Relaxed structures: Ti2Cr2AlN3

Biaxial strain was applied to Ti2Cr2AlN3 in the (0001) plane. Positive strain is tensile. The atoms and the rest of the lattice relaxed, so that the only stress is the imposed one.

Ti2Cr2AlN3 (P63mc), -1.5% biaxial strain in the (0001) plane, spin-polarized, relaxed in PBE (VASP):
{"group": "P6_3mc", "cell": {"a": 2.94, "c": 22.747}, "sites": [["Al", "2b", "1/3", "2/3", 0.2464], ["Cr", "2a", 0, 0, 0.1515], ["Cr", "2b", "1/3", "2/3", 0.4468], ["N", "2a", 0, 0, 0.4994], ["N", "2b", "1/3", "2/3", 0.6094], ["N", "2b", "1/3", "2/3", 0.8961], ["Ti", "2a", 0, 0, 0.3461], ["Ti", "2b", "1/3", "2/3", 0.0542]]}

Ti2Cr2AlN3 (P63mc), -3% biaxial strain in the (0001) plane, spin-polarized, relaxed in PBE (VASP):
{"group": "P6_3mc", "cell": {"a": 2.895, "c": 22.966}, "sites": [["Al", "2b", "1/3", "2/3", 0.2462], ["Cr", "2a", 0, 0, 0.1521], ["Cr", "2b", "1/3", "2/3", 0.4466], ["N", "2a", 0, 0, 0.4998], ["N", "2b", "1/3", "2/3", 0.6095], ["N", "2b", "1/3", "2/3", 0.8962], ["Ti", "2a", 0, 0, 0.3452], ["Ti", "2b", "1/3", "2/3", 0.0544]]}

Ti2Cr2AlN3 (P63mc), -4.5% biaxial strain in the (0001) plane, spin-polarized, relaxed in PBE (VASP):
{"group": "P6_3mc", "cell": {"a": 2.851, "c": 23.198}, "sites": [["Al", "2b", "1/3", "2/3", 0.2459], ["Cr", "2a", 0, 0, 0.1528], ["Cr", "2b", "1/3", "2/3", 0.4466], ["N", "2a", 0, 0, 0.0002], ["N", "2b", "1/3", "2/3", 0.6095], ["N", "2b", "1/3", "2/3", 0.8963], ["Ti", "2a", 0, 0, 0.3442], ["Ti", "2b", "1/3", "2/3", 0.0545]]}

Ti2Cr2AlN3 (P63mc), -4.5% biaxial strain in the (0001) plane, other dimensions held, spin-polarized, relaxed in PBE (VASP):
{"group": "P6_3mc", "cell": {"a": 2.851, "c": 22.528}, "sites": [["Al", "2b", "1/3", "2/3", 0.2456], ["Cr", "2a", 0, 0, 0.1537], ["Cr", "2b", "1/3", "2/3", 0.4463], ["N", "2a", 0, 0, 0.5], ["N", "2b", "1/3", "2/3", 0.6103], ["N", "2b", "1/3", "2/3", 0.8954], ["Ti", "2a", 0, 0, 0.3434], ["Ti", "2b", "1/3", "2/3", 0.0552]]}
